Relaxed structures: Sn4S7Te

In Sn4S7Te, every Sn atom was replaced by Zr or Mo. Each began in the structure of Sn4S7Te, and the atoms and the lattice relaxed within its symmetry.

Sn4S7Te (R3m), relaxed in r2SCAN (our DFT code):
{"group": "R3m", "cell": {"a": 7.585, "c": 18.073}, "sites": [["S", "3a", 0, 0, 0.6232], ["S", "9b", 0.0154, 0.5077, 0.1289], ["S", "9b", 0.1756, 0.3513, 0.9583], ["Sn", "3a", 0, 0, 0.3772], ["Sn", "9b", 0.1689, 0.3377, 0.2097], ["Te", "3a", 0, 0, 0.1088]]}

Sn4S7Te (R3m), relaxed in PBEsol (our DFT code):
{"group": "R3m", "cell": {"a": 7.518, "c": 17.895}, "sites": [["S", "3a", 0, 0, 0.6244], ["S", "9b", 0.0111, 0.5055, 0.1285], ["S", "9b", 0.1736, 0.3473, 0.9591], ["Sn", "3a", 0, 0, 0.3776], ["Sn", "9b", 0.1686, 0.3372, 0.2097], ["Te", "3a", 0, 0, 0.106]]}

Sn4S7Te (R3m), relaxed in BLYP (VASP):
{"group": "R3m", "cell": {"a": 7.881, "c": 18.645}, "sites": [["S", "3a", 0, 0, 0.6217], ["S", "9b", 0.0211, 0.5105, 0.1294], ["S", "9b", 0.1782, 0.3564, 0.9582], ["Sn", "3a", 0, 0, 0.3768], ["Sn", "9b", 0.1694, 0.3388, 0.2096], ["Te", "3a", 0, 0, 0.1099]]}

Sn4S7Te (R3m), relaxed in vdW-DF3-opt1 (Quantum ESPRESSO):
{"group": "R3m", "cell": {"a": 7.522, "c": 17.945}, "sites": [["S", "3a", 0, 0, 0.6252], ["S", "9b", 0.0087, 0.5044, 0.1282], ["S", "9b", 0.1725, 0.3449, 0.9593], ["Sn", "3a", 0, 0, 0.3776], ["Sn", "9b", 0.1686, 0.3371, 0.2097], ["Te", "3a", 0, 0, 0.1055]]}

Sn4S7Te (R3m), relaxed in r2SCAN+SOC (our DFT code):
{"group": "R3m", "cell": {"a": 7.586, "c": 18.068}, "sites": [["S", "3a", 0, 0, 0.6232], ["S", "9b", 0.0154, 0.5077, 0.1288], ["S", "9b", 0.1756, 0.3513, 0.9583], ["Sn", "3a", 0, 0, 0.3772], ["Sn", "9b", 0.1689, 0.3379, 0.2098], ["Te", "3a", 0, 0, 0.1088]]}

Sn4S7Te (R3m), relaxed in HISS (our DFT code):
{"group": "R3m", "cell": {"a": 7.528, "c": 17.912}, "sites": [["S", "3a", 0, 0, 0.622], ["S", "9b", 0.0187, 0.5094, 0.1292], ["S", "9b", 0.1773, 0.3546, 0.9579], ["Sn", "3a", 0, 0, 0.3773], ["Sn", "9b", 0.1688, 0.3376, 0.2098], ["Te", "3a", 0, 0, 0.1099]]}

Sn4S7Te (R3m), relaxed in HSE06 (our DFT code):
{"group": "R3m", "cell": {"a": 7.575, "c": 18.023}, "sites": [["S", "3a", 0, 0, 0.6224], ["S", "9b", 0.0174, 0.5087, 0.1291], ["S", "9b", 0.1767, 0.3534, 0.9581], ["Sn", "3a", 0, 0, 0.3773], ["Sn", "9b", 0.1688, 0.3377, 0.2097], ["Te", "3a", 0, 0, 0.1095]]}

Sn4S7Te (R3m), relaxed in LDA (CP2K):
{"group": "R3m", "cell": {"a": 7.434, "c": 17.706}, "sites": [["S", "3a", 0, 0, 0.6256], ["S", "9b", 0.0088, 0.5044, 0.1282], ["S", "9b", 0.1726, 0.3451, 0.9592], ["Sn", "3a", 0, 0, 0.3775], ["Sn", "9b", 0.1687, 0.3374, 0.2097], ["Te", "3a", 0, 0, 0.1056]]}

Zr4S7Te (R3m), relaxed in PBEsol (our DFT code):
{"group": "R3m", "cell": {"a": 7.428, "c": 17.748}, "sites": [["S", "3a", 0, 0, 0.6258], ["S", "9b", 0.0126, 0.5063, 0.1281], ["S", "9b", 0.1743, 0.3486, 0.9574], ["Te", "3a", 0, 0, 0.105], ["Zr", "3a", 0, 0, 0.377], ["Zr", "9b", 0.1704, 0.3408, 0.2119]]}

Zr4S7Te (R3m), relaxed in BLYP (VASP):
{"group": "R3m", "cell": {"a": 7.765, "c": 18.442}, "sites": [["S", "3a", 0, 0, 0.6216], ["S", "9b", 0.0253, 0.5127, 0.1295], ["S", "9b", 0.1805, 0.361, 0.9554], ["Te", "3a", 0, 0, 0.1097], ["Zr", "3a", 0, 0, 0.3778], ["Zr", "9b", 0.1704, 0.3408, 0.2121]]}

Zr4S7Te (R3m), relaxed in vdW-DF3-opt1 (Quantum ESPRESSO):
{"group": "R3m", "cell": {"a": 7.434, "c": 17.795}, "sites": [["S", "3a", 0, 0, 0.6264], ["S", "9b", 0.0112, 0.5056, 0.1278], ["S", "9b", 0.1736, 0.3472, 0.9574], ["Te", "3a", 0, 0, 0.1049], ["Zr", "3a", 0, 0, 0.3771], ["Zr", "9b", 0.1703, 0.3406, 0.2119]]}

Zr4S7Te (R3m), relaxed in HISS (our DFT code):
{"group": "R3m", "cell": {"a": 7.556, "c": 18.027}, "sites": [["S", "3a", 0, 0, 0.6229], ["S", "9b", 0.021, 0.5105, 0.1292], ["S", "9b", 0.1783, 0.3566, 0.9563], ["Te", "3a", 0, 0, 0.1088], ["Zr", "3a", 0, 0, 0.3771], ["Zr", "9b", 0.1701, 0.3403, 0.2116]]}

Zr4S7Te (R3m), relaxed in HSE06 (our DFT code):
{"group": "R3m", "cell": {"a": 7.556, "c": 18.034}, "sites": [["S", "3a", 0, 0, 0.6232], ["S", "9b", 0.0198, 0.5099, 0.129], ["S", "9b", 0.1778, 0.3555, 0.9564], ["Te", "3a", 0, 0, 0.1084], ["Zr", "3a", 0, 0, 0.3772], ["Zr", "9b", 0.1702, 0.3404, 0.2117]]}

Mo4S7Te (R3m), relaxed in r2SCAN (our DFT code):
{"group": "R3m", "cell": {"a": 7.054, "c": 16.141}, "sites": [["Mo", "3a", 0, 0, 0.3928], ["Mo", "9b", 0.1975, 0.3949, 0.2065], ["S", "3a", 0, 0, 0.6422], ["S", "9b", 0.1735, 0.347, 0.4577], ["S", "9b", 0.1832, 0.3664, 0.9536], ["Te", "3a", 0, 0, 0.1114]]}

Mo4S7Te (R3m), relaxed in BLYP (VASP):
{"group": "R3m", "cell": {"a": 7.268, "c": 16.528}, "sites": [["Mo", "3a", 0, 0, 0.3925], ["Mo", "9b", 0.1976, 0.3952, 0.2067], ["S", "3a", 0, 0, 0.6406], ["S", "9b", 0.1705, 0.3411, 0.4586], ["S", "9b", 0.1865, 0.3729, 0.9528], ["Te", "3a", 0, 0, 0.1125]]}

Mo4S7Te (R3m), relaxed in vdW-DF3-opt1 (Quantum ESPRESSO):
{"group": "R3m", "cell": {"a": 6.974, "c": 16.016}, "sites": [["Mo", "3a", 0, 0, 0.3933], ["Mo", "9b", 0.1963, 0.3925, 0.2066], ["S", "3a", 0, 0, 0.6436], ["S", "9b", 0.1765, 0.3531, 0.4574], ["S", "9b", 0.1815, 0.3629, 0.9546], ["Te", "3a", 0, 0, 0.1073]]}

Mo4S7Te (R3m), relaxed in r2SCAN+SOC (our DFT code):
{"group": "R3m", "cell": {"a": 7.052, "c": 16.166}, "sites": [["Mo", "3a", 0, 0, 0.3925], ["Mo", "9b", 0.1977, 0.3954, 0.2065], ["S", "3a", 0, 0, 0.6423], ["S", "9b", 0.1733, 0.3466, 0.4576], ["S", "9b", 0.183, 0.3661, 0.9536], ["Te", "3a", 0, 0, 0.1119]]}

Mo4S7Te (R3m), relaxed in HISS (our DFT code):
{"group": "R3m", "cell": {"a": 7.013, "c": 15.864}, "sites": [["Mo", "3a", 0, 0, 0.3928], ["Mo", "9b", 0.1991, 0.3982, 0.2065], ["S", "3a", 0, 0, 0.6433], ["S", "9b", 0.1728, 0.3455, 0.4575], ["S", "9b", 0.184, 0.3681, 0.9529], ["Te", "3a", 0, 0, 0.1131]]}

Mo4S7Te (R3m), relaxed in HSE06 (our DFT code):
{"group": "R3m", "cell": {"a": 7.03, "c": 15.923}, "sites": [["Mo", "3a", 0, 0, 0.3931], ["Mo", "9b", 0.1982, 0.3964, 0.2064], ["S", "3a", 0, 0, 0.6428], ["S", "9b", 0.1735, 0.3471, 0.4577], ["S", "9b", 0.1843, 0.3686, 0.9533], ["Te", "3a", 0, 0, 0.1121]]}

Mo4S7Te (R3m), relaxed in LDA (CP2K):
{"group": "R3m", "cell": {"a": 6.895, "c": 15.858}, "sites": [["Mo", "3a", 0, 0, 0.3934], ["Mo", "9b", 0.1956, 0.3912, 0.2067], ["S", "3a", 0, 0, 0.6441], ["S", "9b", 0.1776, 0.3553, 0.4573], ["S", "9b", 0.181, 0.362, 0.9549], ["Te", "3a", 0, 0, 0.1061]]}

Zr4S7Te (R3m), held on the lattice of Sn4S7Te, relaxed in r2SCAN (our DFT code):
{"group": "R3m", "cell": {"a": 7.585, "c": 18.076}, "sites": [["S", "3a", 0, 0, 0.6235], ["S", "9b", 0.0198, 0.5099, 0.1289], ["S", "9b", 0.1777, 0.3554, 0.9563], ["Te", "3a", 0, 0, 0.1084], ["Zr", "3a", 0, 0, 0.3772], ["Zr", "9b", 0.1703, 0.3405, 0.2118]]}

Zr4S7Te (R3m), held on the lattice of Sn4S7Te, relaxed in PBEsol (our DFT code):
{"group": "R3m", "cell": {"a": 7.519, "c": 17.9}, "sites": [["S", "3a", 0, 0, 0.6241], ["S", "9b", 0.0177, 0.5088, 0.1287], ["S", "9b", 0.1768, 0.3535, 0.9568], ["Te", "3a", 0, 0, 0.1067], ["Zr", "3a", 0, 0, 0.3769], ["Zr", "9b", 0.1705, 0.3411, 0.2119]]}

Zr4S7Te (R3m), held on the lattice of Sn4S7Te, relaxed in BLYP (VASP):
{"group": "R3m", "cell": {"a": 7.881, "c": 18.648}, "sites": [["S", "3a", 0, 0, 0.6197], ["S", "9b", 0.031, 0.5155, 0.1301], ["S", "9b", 0.1833, 0.3666, 0.9546], ["Te", "3a", 0, 0, 0.1116], ["Zr", "3a", 0, 0, 0.3778], ["Zr", "9b", 0.1706, 0.3412, 0.2122]]}

Zr4S7Te (R3m), held on the lattice of Sn4S7Te, relaxed in vdW-DF3-opt1 (Quantum ESPRESSO):
{"group": "R3m", "cell": {"a": 7.521, "c": 17.949}, "sites": [["S", "3a", 0, 0, 0.6248], ["S", "9b", 0.016, 0.508, 0.1284], ["S", "9b", 0.1759, 0.3519, 0.9569], ["Te", "3a", 0, 0, 0.1065], ["Zr", "3a", 0, 0, 0.3771], ["Zr", "9b", 0.1704, 0.3408, 0.2119]]}

Zr4S7Te (R3m), held on the lattice of Sn4S7Te, relaxed in HISS (our DFT code):
{"group": "R3m", "cell": {"a": 7.529, "c": 17.914}, "sites": [["S", "3a", 0, 0, 0.6237], ["S", "9b", 0.0193, 0.5096, 0.1289], ["S", "9b", 0.1774, 0.3549, 0.9565], ["Te", "3a", 0, 0, 0.108], ["Zr", "3a", 0, 0, 0.3771], ["Zr", "9b", 0.1701, 0.3402, 0.2116]]}

Zr4S7Te (R3m), held on the lattice of Sn4S7Te, relaxed in HSE06 (our DFT code):
{"group": "R3m", "cell": {"a": 7.575, "c": 18.024}, "sites": [["S", "3a", 0, 0, 0.6231], ["S", "9b", 0.0206, 0.5103, 0.129], ["S", "9b", 0.1781, 0.3563, 0.9563], ["Te", "3a", 0, 0, 0.1086], ["Zr", "3a", 0, 0, 0.3771], ["Zr", "9b", 0.1702, 0.3405, 0.2117]]}
